Relaxed structures from a DFT study of Pd on Al's site in AlN (P63mc)

They can include metastable forms and reference structures, such as a clean host or a free molecule. Learned potentials proposed many of the starting structures, and made any amorphous part.

A periodic cell (Al77N78Pd, charge -3), relaxed in r2SCAN:
156
Lattice="10.8748 2.6908 4.9791 6.2141 5.3816 -9.9581 -1.5535 8.0724 9.9581" pbc="T T T"
Al 7.756 6.291 -7.518
N 6.162 7.21 -7.437
N 10.909 6.275 -5.556
N 4.571 6.232 -5.507
N 7.838 6.245 -5.545
Al 6.209 7.182 -5.216
Al 4.643 4.468 -4.966
Al 9.339 7.173 -4.989
Al 12.462 7.187 -4.988
N 6.211 7.181 -3.168
N 4.663 4.47 -3.071
N 7.766 4.474 -3.086
N 9.333 7.186 -3.085
N 12.433 7.18 -3.083
N 15.532 7.159 -3.06
N 7.779 9.884 -3.063
N 10.865 9.879 -3.073
N 13.958 9.869 -3.071
Al 7.75 6.292 -2.555
Al 3.102 3.578 -2.487
Al 6.215 3.583 -2.49
Al 4.677 6.285 -2.54
Al 10.878 6.282 -2.506
Al 13.985 6.273 -2.503
Al 6.214 8.956 -2.537
Al 9.318 8.975 -2.488
Al 12.419 8.976 -2.491
Al 15.502 8.957 -2.457
N 3.126 3.595 -0.594
N 6.227 3.588 -0.594
N 4.679 6.277 -0.617
N 7.768 6.282 -0.64
N 10.879 6.274 -0.615
N 13.972 6.266 -0.612
N 6.219 8.956 -0.614
N 9.326 8.959 -0.593
N 12.404 8.972 -0.592
N 4.67 11.646 -0.594
N 7.779 11.621 -0.563
N 10.872 11.663 -0.575
N 13.976 11.662 -0.578
Al 3.071 1.796 0.027
Al 4.665 4.483 -0.01
Al 7.773 4.498 -0.022
Al 10.878 4.485 -0.012
Al 3.127 7.168 -0.013
Al 6.224 7.171 -0.022
Al 9.32 7.164 -0.023
Al 12.43 7.172 -0.012
Al 4.675 9.87 -0.014
Al 7.77 9.851 -0.001
Al 10.863 9.864 0.011
Al 13.955 9.862 0.023
Al 6.195 12.6 0.027
Al 9.303 12.572 0.007
Al 12.425 12.563 0.011
N 3.163 1.798 1.938
N 1.568 4.5 1.919
N 4.67 4.491 1.897
N 7.766 4.502 1.86
N 10.88 4.481 1.862
N 3.125 7.179 1.891
N 6.217 7.176 1.886
N 9.312 7.165 1.859
N 12.444 7.17 1.867
N 7.78 9.844 1.903
N 4.671 9.864 1.894
N 10.876 9.854 1.911
N 13.964 9.87 1.918
N 6.241 12.515 1.938
N 9.336 12.552 1.914
N 12.43 12.561 1.91
N 15.521 12.563 1.913
Al 3.111 3.586 2.496
Al 6.235 3.6 2.502
Al 9.328 3.594 2.508
Al 1.569 6.283 2.48
Al 4.67 6.279 2.488
Al 7.778 6.274 2.484
Al 10.878 6.268 2.509
Al 9.327 8.938 2.502
Al 12.428 8.941 2.514
Al 3.12 8.969 2.477
Al 6.22 8.966 2.487
Al 7.783 11.643 2.496
Al 4.669 11.667 2.493
Al 10.883 11.651 2.497
Al 13.981 11.66 2.501
Al 9.35 14.353 2.503
Al 12.462 14.365 2.517
N 9.108 3.481 4.294
N 10.866 6.507 4.295
N 3.1 3.599 4.401
N 6.175 3.604 4.398
N 1.572 6.301 4.378
N 4.655 6.29 4.393
N 7.752 6.287 4.384
N 3.114 8.972 4.373
N 6.205 8.97 4.39
N 9.296 8.987 4.396
N 12.459 8.977 4.406
N 10.883 11.641 4.395
N 4.657 11.656 4.398
N 7.781 11.65 4.397
N 13.994 11.655 4.396
N 12.442 14.317 4.409
N -0.003 3.694 4.452
Al 1.557 4.513 4.999
Al 4.649 4.493 4.985
Al 7.785 4.479 4.977
Al 12.407 7.128 4.987
Al 3.106 7.19 4.99
Al 6.217 7.174 4.983
Al 9.339 7.155 4.975
Al 10.88 9.835 4.969
Al 1.555 9.866 4.955
Al 4.657 9.868 4.984
Al 7.764 9.866 4.978
Al 12.437 12.544 4.979
Al 6.225 12.557 4.969
Al 9.332 12.552 4.972
Al 14.018 15.293 4.988
Pd 11.119 4.328 5.337
N -0.003 7.149 6.825
N 1.575 9.881 6.825
N 3.102 7.187 6.893
N 6.211 7.176 6.886
N 9.307 7.189 6.883
N 4.659 9.86 6.881
N 7.758 9.869 6.876
N 10.877 9.861 6.874
N 12.431 12.543 6.878
N 9.325 12.554 6.871
Al 0.014 8.962 7.43
Al 1.536 6.296 7.504
Al 4.653 6.287 7.483
Al 7.776 6.272 7.475
Al 10.871 6.319 7.504
Al 3.088 8.983 7.502
Al 6.21 8.969 7.473
Al 9.314 8.97 7.455
Al 7.764 11.663 7.457
Al 10.876 11.652 7.456
N 0.31 8.798 9.185
N 9.312 8.982 9.345
N 7.77 11.665 9.347
N 10.876 11.654 9.347
N 3.155 8.987 9.395
N 6.226 8.971 9.368
Al 10.874 9.857 9.935
Al 9.31 7.2 9.977
Al 4.68 9.873 9.977
Al 7.775 9.876 9.952
N 7.784 9.86 11.828
N 4.694 9.873 11.877
Al 9.329 8.981 12.452

A periodic cell (Al77N78Pd, charge -2, atomic moments summing to 0.9 μB), relaxed in r2SCAN:
156
Lattice="10.8748 2.6908 4.9791 6.2141 5.3816 -9.9581 -1.5535 8.0724 9.9581" pbc="T T T"
Al 7.778 6.278 -7.452
N 10.888 6.275 -5.553
N 4.629 6.266 -5.538
N 7.796 6.266 -5.528
Al 4.653 4.484 -4.968
Al 7.767 4.488 -4.965
Al 6.212 7.18 -5.037
Al 9.333 7.173 -4.97
Al 12.446 7.182 -4.98
N 4.663 4.482 -3.07
N 7.764 4.48 -3.066
N 6.212 7.177 -3.101
N 9.329 7.178 -3.069
N 12.429 7.178 -3.074
N 15.535 7.167 -3.065
N 7.771 9.866 -3.066
N 10.868 9.874 -3.066
N 13.968 9.872 -3.065
Al 3.103 3.584 -2.482
Al 6.21 3.585 -2.479
Al 4.663 6.281 -2.499
Al 7.761 6.284 -2.507
Al 10.879 6.277 -2.486
Al 13.985 6.279 -2.493
Al 6.211 8.965 -2.498
Al 9.321 8.971 -2.481
Al 12.426 8.974 -2.485
Al 15.528 8.969 -2.482
N 3.129 3.597 -0.59
N 6.223 3.591 -0.583
N 4.673 6.279 -0.593
N 7.765 6.28 -0.608
N 10.879 6.272 -0.589
N 13.981 6.276 -0.596
N 6.216 8.954 -0.59
N 9.33 8.954 -0.587
N 12.42 8.972 -0.585
N 4.664 11.64 -0.581
N 7.796 11.595 -0.571
N 10.875 11.658 -0.572
N 13.976 11.663 -0.574
Al 3.092 1.794 0.022
Al 1.545 4.461 0.019
Al 4.665 4.486 0.008
Al 7.77 4.493 0.002
Al 10.88 4.482 0.021
Al 3.122 7.175 0.008
Al 6.218 7.168 0.005
Al 9.32 7.166 -0.008
Al 12.432 7.176 -0.002
Al 7.776 9.834 0.012
Al 4.666 9.862 0.005
Al 10.87 9.861 0.015
Al 13.972 9.866 0.015
Al 6.232 12.516 0.018
Al 9.31 12.563 0.009
Al 12.425 12.56 0.014
N 3.133 1.792 1.932
N 1.562 4.498 1.928
N 4.664 4.484 1.91
N 7.76 4.499 1.883
N 10.882 4.484 1.915
N 3.118 7.181 1.91
N 6.21 7.177 1.906
N 9.3 7.179 1.872
N 12.441 7.179 1.881
N 4.663 9.868 1.909
N 7.767 9.857 1.911
N 10.873 9.856 1.916
N 13.974 9.867 1.913
N 6.224 12.542 1.923
N 9.327 12.553 1.914
N 12.426 12.556 1.912
N 15.526 12.554 1.915
N 0.003 1.797 2.213
Al 3.105 3.585 2.502
Al 6.226 3.595 2.513
Al 9.31 3.581 2.525
Al 1.561 6.282 2.491
Al 4.662 6.274 2.499
Al 7.769 6.277 2.497
Al 10.866 6.302 2.498
Al 3.111 8.971 2.495
Al 6.213 8.969 2.499
Al 9.317 8.956 2.513
Al 12.43 8.955 2.519
Al 4.662 11.668 2.499
Al 7.772 11.653 2.501
Al 10.877 11.652 2.504
Al 13.977 11.658 2.503
Al 9.338 14.351 2.505
Al 12.445 14.355 2.518
N 9.102 3.464 4.318
N 10.835 6.614 4.298
N -0.006 3.628 4.428
N 3.094 3.589 4.406
N 6.169 3.599 4.408
N 1.56 6.287 4.392
N 4.648 6.285 4.401
N 7.743 6.289 4.396
N 3.106 8.971 4.391
N 6.198 8.975 4.401
N 9.279 9.016 4.405
N 12.46 8.991 4.41
N 10.871 11.646 4.401
N 4.658 11.662 4.403
N 7.762 11.669 4.4
N 13.991 11.656 4.401
N 12.422 14.306 4.41
Al 1.549 4.495 4.994
Al 4.641 4.49 4.992
Al 7.772 4.477 4.982
Pd 11.097 4.598 5.032
Al 3.1 7.184 4.997
Al 6.204 7.178 4.99
Al 9.292 7.203 4.993
Al 10.876 9.843 4.98
Al 1.553 9.869 4.979
Al 4.65 9.871 4.992
Al 7.748 9.885 4.991
Al 12.426 12.535 4.988
Al 9.323 12.554 4.983
Al 13.982 15.26 4.982
N -0.002 7.148 6.853
N 3.101 7.182 6.899
N 6.208 7.177 6.892
N 9.307 7.187 6.897
N 1.566 9.875 6.861
N 4.658 9.866 6.888
N 7.756 9.874 6.89
N 10.874 9.864 6.885
N 12.427 12.549 6.889
N 9.322 12.555 6.883
Al 1.546 6.278 7.495
Al 4.655 6.283 7.488
Al 7.769 6.276 7.481
Al 10.874 6.288 7.486
Al 0.022 8.945 7.475
Al 3.098 8.978 7.503
Al 6.208 8.97 7.481
Al 9.315 8.972 7.47
Al 7.766 11.664 7.479
Al 10.873 11.655 7.472
N 0.288 8.76 9.273
N 3.154 8.98 9.396
N 6.225 8.97 9.377
N 9.319 8.972 9.364
N 7.772 11.665 9.373
N 10.875 11.657 9.369
Al 9.314 7.184 9.975
Al 4.679 9.873 9.979
Al 7.775 9.868 9.964
Al 10.874 9.859 9.954
N 7.777 9.852 11.844
N 4.679 9.871 11.879
Al 9.323 8.971 12.459

A periodic cell (Al77N78Pd, charge -2, atomic moments summing to 0.9 μB), relaxed in r2SCAN:
156
Lattice="10.8748 2.6908 4.9791 6.2141 5.3816 -9.9581 -1.5535 8.0724 9.9581" pbc="T T T"
Al 7.776 6.279 -7.45
N 10.884 6.277 -5.555
N 4.628 6.264 -5.533
N 7.798 6.264 -5.526
Al 4.651 4.482 -4.971
Al 7.769 4.486 -4.969
Al 6.213 7.181 -5.04
Al 9.33 7.177 -4.97
Al 12.443 7.185 -4.979
N 4.666 4.48 -3.073
N 7.77 4.48 -3.069
N 6.215 7.177 -3.105
N 9.331 7.179 -3.069
N 12.43 7.178 -3.072
N 15.532 7.165 -3.062
N 7.772 9.869 -3.068
N 10.864 9.876 -3.066
N 13.968 9.87 -3.061
Al 3.104 3.585 -2.483
Al 6.214 3.586 -2.482
Al 4.668 6.28 -2.5
Al 7.763 6.284 -2.508
Al 10.881 6.277 -2.488
Al 13.985 6.276 -2.495
Al 6.215 8.965 -2.498
Al 9.32 8.972 -2.479
Al 12.424 8.975 -2.487
Al 15.529 8.965 -2.476
N 3.124 3.595 -0.588
N 6.223 3.589 -0.587
N 4.671 6.279 -0.593
N 7.766 6.281 -0.609
N 10.877 6.271 -0.591
N 13.979 6.274 -0.599
N 6.218 8.961 -0.589
N 9.33 8.957 -0.586
N 12.418 8.969 -0.588
N 4.667 11.646 -0.585
N 7.793 11.607 -0.567
N 10.879 11.658 -0.573
N 13.98 11.66 -0.574
Al 3.116 1.794 0.021
Al 1.545 4.475 0.011
Al 4.665 4.483 0.002
Al 7.77 4.492 -0.005
Al 10.879 4.483 0.024
Al 3.122 7.182 0.004
Al 6.218 7.172 -0.002
Al 9.321 7.167 -0.007
Al 12.431 7.174 -0.004
Al 7.778 9.843 0.012
Al 4.666 9.869 0.001
Al 10.872 9.861 0.015
Al 13.971 9.862 0.015
Al 6.225 12.545 0.019
Al 9.314 12.564 0.01
Al 12.43 12.559 0.015
N 3.128 1.797 1.93
N 1.561 4.498 1.92
N 4.66 4.492 1.905
N 7.756 4.502 1.873
N 10.881 4.482 1.918
N 3.114 7.181 1.905
N 6.209 7.178 1.9
N 9.302 7.177 1.871
N 12.444 7.178 1.877
N 4.662 9.869 1.905
N 7.765 9.856 1.912
N 10.871 9.856 1.916
N 13.978 9.867 1.914
N 6.222 12.545 1.926
N 9.323 12.558 1.917
N 12.426 12.555 1.914
N 15.531 12.556 1.913
N 0.001 1.796 2.215
Al 3.102 3.589 2.5
Al 6.223 3.601 2.512
Al 9.302 3.582 2.511
Al 1.559 6.281 2.49
Al 4.659 6.28 2.5
Al 7.77 6.278 2.494
Al 10.871 6.299 2.505
Al 3.111 8.971 2.493
Al 6.21 8.968 2.499
Al 9.316 8.952 2.514
Al 12.429 8.955 2.514
Al 4.661 11.67 2.497
Al 7.768 11.656 2.498
Al 10.873 11.653 2.499
Al 13.982 11.659 2.5
Al 9.333 14.357 2.502
Al 12.446 14.356 2.519
N 9.058 3.451 4.304
N 10.856 6.588 4.299
N -0.005 3.629 4.427
N 3.093 3.593 4.404
N 6.158 3.601 4.406
N 1.56 6.29 4.39
N 4.648 6.29 4.402
N 7.745 6.29 4.391
N 3.108 8.974 4.388
N 6.202 8.973 4.399
N 9.281 9.006 4.407
N 12.46 8.999 4.407
N 10.87 11.645 4.397
N 4.658 11.661 4.402
N 7.765 11.665 4.401
N 13.989 11.663 4.399
N 12.418 14.306 4.411
Al 1.548 4.498 4.992
Al 4.637 4.494 4.992
Al 7.755 4.483 4.987
Pd 10.974 4.473 5.043
Al 3.1 7.188 4.994
Al 6.208 7.177 4.99
Al 9.309 7.185 4.988
Al 10.872 9.844 4.979
Al 1.554 9.87 4.974
Al 4.654 9.87 4.988
Al 7.752 9.88 4.991
Al 12.423 12.538 4.989
Al 9.325 12.555 4.981
Al 13.985 15.259 4.987
N 0.001 7.154 6.854
N 3.101 7.183 6.896
N 6.209 7.179 6.891
N 9.309 7.184 6.895
N 1.569 9.877 6.854
N 4.661 9.867 6.884
N 7.761 9.873 6.89
N 10.873 9.863 6.884
N 12.425 12.546 6.889
N 9.322 12.556 6.88
Al 1.545 6.281 7.499
Al 4.655 6.284 7.487
Al 7.771 6.276 7.479
Al 10.876 6.289 7.485
Al 0.025 8.952 7.478
Al 3.1 8.981 7.501
Al 6.211 8.971 7.479
Al 9.317 8.967 7.469
Al 7.77 11.663 7.478
Al 10.872 11.654 7.472
N 0.3 8.792 9.273
N 3.168 8.981 9.394
N 6.23 8.968 9.373
N 9.322 8.975 9.362
N 7.774 11.663 9.372
N 10.874 11.659 9.368
Al 9.317 7.186 9.971
Al 4.69 9.873 9.981
Al 7.777 9.867 9.961
Al 10.875 9.862 9.954
N 7.777 9.853 11.84
N 4.679 9.875 11.882
Al 9.325 8.975 12.457

A periodic cell (Al31N32Pd, charge +3), relaxed in HSE06:
64
Lattice="7.7677 2.6908 -4.9791 -1.5535 8.0724 -4.9791 7.7677 2.6908 4.9791" pbc="T T T"
N 4.659 9.859 -8.038
N 7.763 9.861 -8.042
Al 6.214 8.962 -7.448
N 4.655 6.28 -5.558
N 7.774 6.329 -5.583
N 3.096 8.968 -5.563
N 6.22 8.961 -5.556
N 9.312 8.964 -5.565
N 10.874 11.671 -5.566
Pd 7.757 4.49 -5.056
Al 3.094 7.183 -4.963
Al 4.662 9.857 -4.982
Al 7.766 9.857 -4.971
Al 10.874 9.867 -4.965
Al 4.588 4.534 -4.926
Al 6.134 7.212 -4.928
Al 9.404 7.215 -4.926
Al 12.434 12.464 -4.925
N 1.554 4.486 -3.081
N 4.655 4.488 -3.059
N 7.766 4.486 -3.101
N 10.877 4.49 -3.063
N 3.104 7.175 -3.071
N 6.208 7.178 -3.061
N 9.326 7.181 -3.06
N 12.421 7.178 -3.071
N 4.659 9.865 -3.081
N 7.762 9.864 -3.069
N 10.872 9.866 -3.076
N 13.976 9.869 -3.073
Al 6.149 3.55 -2.462
Al 9.386 3.55 -2.46
Al 3.097 3.587 -2.479
Al 1.564 6.274 -2.486
Al 4.648 6.286 -2.465
Al 10.879 6.281 -2.468
Al 7.767 6.354 -2.463
Al 3.115 8.96 -2.486
Al 6.208 8.976 -2.48
Al 9.327 8.985 -2.481
Al 12.42 8.974 -2.485
Al 10.865 11.646 -2.481
N 1.58 0.88 -0.601
N 3.116 3.591 -0.579
N 6.221 3.586 -0.584
N 9.321 3.587 -0.581
N 13.941 6.246 -0.603
N 4.653 6.282 -0.575
N 7.772 6.272 -0.585
N 10.885 6.276 -0.577
N 6.214 8.96 -0.579
N 9.317 8.978 -0.584
Al 3.178 1.843 0.049
Al 4.667 4.502 0.003
Al 7.771 4.482 -0.004
Al 10.88 4.49 0.009
Al 6.202 7.16 0.002
Al 9.329 7.177 -0.003
Al 7.76 9.778 0.049
N 7.763 4.487 1.932
N 10.875 4.489 1.911
Al 6.193 3.578 2.395
Al 9.333 3.581 2.397
Al 7.766 6.301 2.394

A periodic cell (Al31N32Pd, charge +2, net moment 1 μB), relaxed in HSE06:
64
Lattice="7.7677 2.6908 -4.9791 -1.5535 8.0724 -4.9791 7.7677 2.6908 4.9791" pbc="T T T"
N 4.661 9.87 -8.044
N 7.769 9.855 -8.039
Al 3.106 8.964 -7.459
Al 6.212 8.967 -7.453
N 4.644 6.287 -5.56
N 7.725 6.359 -5.577
N 3.126 8.972 -5.562
N 6.214 8.968 -5.559
N 9.316 8.96 -5.563
N 10.879 11.668 -5.563
Pd 7.791 4.468 -5.089
Al 3.092 7.184 -4.968
Al 4.67 9.87 -4.977
Al 7.765 9.855 -4.978
Al 10.87 9.868 -4.964
Al 4.589 4.533 -4.932
Al 6.137 7.21 -4.933
Al 9.368 7.196 -4.938
Al 12.432 12.505 -4.938
N 1.547 4.48 -3.074
N 4.648 4.493 -3.056
N 7.77 4.482 -3.103
N 10.885 4.489 -3.06
N 3.101 7.178 -3.072
N 6.201 7.181 -3.057
N 9.318 7.173 -3.065
N 12.417 7.184 -3.08
N 4.661 9.873 -3.074
N 7.767 9.857 -3.08
N 10.867 9.87 -3.072
N 13.968 9.871 -3.08
Al 3.096 3.583 -2.479
Al 6.166 3.57 -2.475
Al 9.37 3.559 -2.477
Al 1.563 6.271 -2.482
Al 4.645 6.287 -2.466
Al 7.759 6.328 -2.475
Al 10.875 6.281 -2.473
Al 3.118 8.964 -2.482
Al 6.212 8.98 -2.479
Al 9.324 8.973 -2.48
Al 12.415 8.976 -2.484
N 1.699 0.815 -0.606
N 3.104 3.583 -0.579
N 6.218 3.596 -0.583
N 9.321 3.587 -0.585
N 4.649 6.285 -0.576
N 7.761 6.269 -0.584
N 10.874 6.278 -0.58
N 13.885 6.274 -0.598
N 6.216 8.975 -0.579
N 9.327 8.951 -0.583
Al 3.184 1.819 0.043
Al 4.657 4.5 -0.001
Al 7.772 4.481 0.009
Al 10.882 4.491 0.001
Al 6.198 7.171 -0.001
Al 9.321 7.165 0.002
Al 7.784 9.788 0.042
N 10.882 4.489 1.899
N 7.773 4.481 1.965
Al 6.182 3.586 2.431
Al 9.36 3.565 2.437
Al 7.753 6.305 2.43

A periodic cell (Al31N32Pd, charge +1, net moment 2 μB), relaxed in HSE06:
64
Lattice="7.7677 2.6908 -4.9791 -1.5535 8.0724 -4.9791 7.7677 2.6908 4.9791" pbc="T T T"
N 4.658 9.862 -8.043
N 7.769 9.857 -8.039
Al 3.105 8.964 -7.457
Al 6.211 8.967 -7.453
N 4.656 6.28 -5.559
N 7.764 6.454 -5.585
N 3.124 8.973 -5.561
N 6.21 8.985 -5.56
N 9.332 8.98 -5.563
N 10.87 11.645 -5.563
Pd 7.766 4.484 -5.069
Al 3.098 7.18 -4.973
Al 4.666 9.871 -4.978
Al 7.771 9.859 -4.979
Al 10.874 9.866 -4.964
Al 4.606 4.505 -4.95
Al 6.168 7.212 -4.949
Al 9.361 7.208 -4.95
Al 12.419 12.505 -4.949
N 1.553 4.485 -3.082
N 4.649 4.489 -3.062
N 7.767 4.485 -3.08
N 10.883 4.488 -3.06
N 3.104 7.176 -3.077
N 6.204 7.183 -3.062
N 9.323 7.179 -3.065
N 12.419 7.18 -3.082
N 4.659 9.866 -3.082
N 7.767 9.86 -3.081
N 10.872 9.867 -3.067
N 13.973 9.871 -3.082
Al -0.005 3.626 -2.511
Al 3.097 3.584 -2.481
Al 6.178 3.57 -2.485
Al 9.356 3.567 -2.48
Al 1.564 6.274 -2.479
Al 4.651 6.283 -2.476
Al 7.764 6.318 -2.484
Al 10.874 6.281 -2.474
Al 3.115 8.961 -2.48
Al 6.212 8.979 -2.48
Al 9.324 8.973 -2.477
Al 12.425 8.971 -2.482
N 1.702 0.81 -0.604
N 3.11 3.588 -0.581
N 6.217 3.595 -0.586
N 9.317 3.59 -0.582
N 13.828 6.192 -0.607
N 4.654 6.281 -0.582
N 7.762 6.271 -0.585
N 10.859 6.273 -0.581
N 6.215 8.966 -0.58
N 9.326 8.952 -0.582
Al 3.158 1.812 0.032
Al 4.659 4.496 0
Al 7.768 4.484 0.017
Al 10.882 4.485 0
Al 6.203 7.17 0
Al 9.32 7.167 0.001
Al 7.777 9.812 0.032
N 10.88 4.487 1.898
N 7.766 4.485 1.978
Al 6.178 3.572 2.468
Al 9.353 3.568 2.466

A periodic cell (Al31N32Pd, net moment 3 μB), relaxed in HSE06:
64
Lattice="7.7677 2.6908 -4.9791 -1.5535 8.0724 -4.9791 7.7677 2.6908 4.9791" pbc="T T T"
N 4.657 9.869 -8.048
N 7.772 9.861 -8.045
Al 3.105 8.97 -7.458
Al 6.212 8.972 -7.459
N 4.656 6.281 -5.559
N 7.762 6.448 -5.628
N 3.125 8.97 -5.562
N 6.208 8.987 -5.565
N 9.336 8.976 -5.562
N 10.877 11.643 -5.563
Al 4.627 4.491 -4.965
Pd 7.766 4.485 -4.979
Al 0.01 7.149 -4.963
Al 3.1 7.179 -4.974
Al 6.191 7.2 -4.965
Al 9.335 7.191 -4.964
Al 4.663 9.867 -4.972
Al 7.774 9.853 -4.975
Al 10.875 9.865 -4.967
Al 12.421 12.537 -4.964
N 1.56 4.487 -3.084
N 4.655 4.485 -3.068
N 10.881 4.482 -3.066
N 3.106 7.175 -3.077
N 6.211 7.179 -3.068
N 9.317 7.176 -3.069
N 12.411 7.186 -3.084
N 4.661 9.859 -3.083
N 7.765 9.854 -3.084
N 10.868 9.869 -3.068
N 13.963 9.875 -3.084
N 7.769 4.483 -2.888
Al 3.101 3.586 -2.483
Al 6.195 3.58 -2.457
Al 9.343 3.574 -2.453
Al 1.562 6.272 -2.48
Al 4.658 6.279 -2.485
Al 7.764 6.299 -2.457
Al 10.871 6.278 -2.481
Al 3.116 8.964 -2.48
Al 6.212 8.974 -2.483
Al 9.318 8.97 -2.479
Al 12.422 8.972 -2.481
N 1.7 0.812 -0.647
N 3.104 3.586 -0.583
N 6.194 3.585 -0.56
N 9.341 3.576 -0.557
N 13.831 6.198 -0.649
N 4.656 6.28 -0.587
N 7.759 6.296 -0.56
N 10.857 6.274 -0.587
N 6.214 8.972 -0.583
N 9.329 8.953 -0.582
Al 3.135 1.797 0.015
Al 4.649 4.492 0.006
Al 7.769 4.483 -0.022
Al 10.889 4.485 0.004
Al 6.201 7.18 0.006
Al 9.321 7.171 0.007
N 7.765 4.486 1.9
N 10.884 4.492 1.895
Al 6.196 3.584 2.458
Al 9.334 3.58 2.457
Al 7.762 6.295 2.458

A periodic cell (Al31N32Pd, charge -1, net moment 2 μB), relaxed in HSE06:
64
Lattice="7.7677 2.6908 -4.9791 -1.5535 8.0724 -4.9791 7.7677 2.6908 4.9791" pbc="T T T"
N 4.656 9.873 -8.052
N 7.774 9.852 -8.038
Al 3.106 8.977 -7.451
Al 6.207 8.973 -7.457
N 4.64 6.29 -5.56
N 7.728 6.494 -5.63
N 3.153 8.978 -5.557
N 6.201 9 -5.565
N 9.345 8.975 -5.56
N 10.883 11.638 -5.56
Al 4.632 4.495 -4.968
Pd 7.809 4.471 -5.005
Al 0.026 7.15 -4.966
Al 3.089 7.184 -4.98
Al 6.187 7.199 -4.967
Al 9.308 7.176 -4.972
Al 7.775 9.848 -4.981
Al 4.67 9.881 -4.967
Al 10.875 9.867 -4.964
Al 12.425 12.568 -4.972
N 1.555 4.482 -3.078
N 4.645 4.489 -3.064
N 10.889 4.484 -3.061
N 3.101 7.178 -3.078
N 6.2 7.185 -3.063
N 9.313 7.176 -3.073
N 12.405 7.194 -3.09
N 7.764 9.845 -3.095
N 4.662 9.866 -3.079
N 10.861 9.873 -3.064
N 13.952 9.876 -3.091
N 7.77 4.483 -2.868
Al -0.017 3.606 -2.495
Al 3.098 3.583 -2.481
Al 6.205 3.593 -2.473
Al 9.333 3.58 -2.467
Al 1.56 6.268 -2.475
Al 4.654 6.28 -2.487
Al 7.757 6.284 -2.472
Al 10.867 6.28 -2.48
Al 3.118 8.967 -2.476
Al 6.212 8.978 -2.481
Al 9.312 8.966 -2.471
Al 12.416 8.975 -2.477
N 1.812 0.741 -0.67
N 13.79 6.207 -0.65
N 3.1 3.582 -0.583
N 6.19 3.592 -0.562
N 9.346 3.572 -0.558
N 4.652 6.281 -0.59
N 7.752 6.297 -0.561
N 10.847 6.272 -0.586
N 9.336 8.92 -0.578
N 6.215 8.974 -0.583
Al 3.138 1.78 0.011
Al 4.644 4.491 0.003
Al 7.77 4.483 -0.024
Al 10.894 4.484 -0.001
Al 6.198 7.184 0.003
Al 9.317 7.156 0.012
N 7.77 4.483 1.906
N 10.891 4.496 1.885
Al 6.191 3.593 2.483
Al 9.351 3.569 2.484

A periodic cell (Al31N32Pd, charge -2, net moment 1 μB), relaxed in HSE06:
64
Lattice="7.7677 2.6908 -4.9791 -1.5535 8.0724 -4.9791 7.7677 2.6908 4.9791" pbc="T T T"
N 4.657 9.868 -8.047
N 7.781 9.851 -8.039
Al 3.1 8.976 -7.444
Al 6.215 8.972 -7.448
N 7.749 6.483 -5.688
N 4.641 6.289 -5.554
N 3.142 8.97 -5.551
N 6.205 8.99 -5.555
N 9.352 8.966 -5.552
N 10.895 11.635 -5.552
Al 4.675 4.485 -4.971
Al 0.014 7.193 -4.978
Al 3.094 7.182 -4.971
Al 6.221 7.161 -4.972
Al 9.295 7.154 -4.982
Al 7.783 9.837 -4.96
Al 4.664 9.862 -4.954
Al 10.878 9.864 -4.961
Al 12.435 12.591 -4.979
Pd 7.652 4.566 -4.718
N 1.567 4.483 -3.079
N 4.647 4.486 -3.055
N 10.894 4.48 -3.061
N 3.102 7.178 -3.068
N 6.205 7.185 -3.055
N 9.314 7.176 -3.07
N 12.397 7.198 -3.084
N 7.762 9.84 -3.08
N 4.667 9.856 -3.075
N 10.864 9.871 -3.061
N 13.945 9.88 -3.086
N 7.789 4.466 -2.56
Al 3.099 3.583 -2.473
Al 1.559 6.259 -2.468
Al 4.658 6.279 -2.485
Al 10.87 6.275 -2.47
Al 3.125 8.973 -2.468
Al 6.213 8.977 -2.473
Al 9.311 8.97 -2.465
Al 12.42 8.973 -2.47
Al 6.196 3.581 -2.437
Al 9.361 3.564 -2.431
Al 7.761 6.292 -2.439
N 1.757 0.779 -0.68
N 13.801 6.197 -0.699
N 3.098 3.582 -0.576
N 4.658 6.279 -0.588
N 10.852 6.275 -0.577
N 9.337 8.938 -0.573
N 6.213 8.979 -0.577
N 9.399 3.542 -0.526
N 6.147 3.562 -0.53
N 7.755 6.345 -0.531
Al 7.776 4.476 -0.145
Al 3.099 1.772 0
Al 4.633 4.487 0.019
Al 10.908 4.484 0.017
Al 6.198 7.197 0.017
Al 9.325 7.173 0.022
N 7.772 4.481 1.818
N 10.894 4.502 1.897
Al 6.221 3.606 2.461
Al 9.318 3.59 2.491
Al 7.755 6.265 2.454
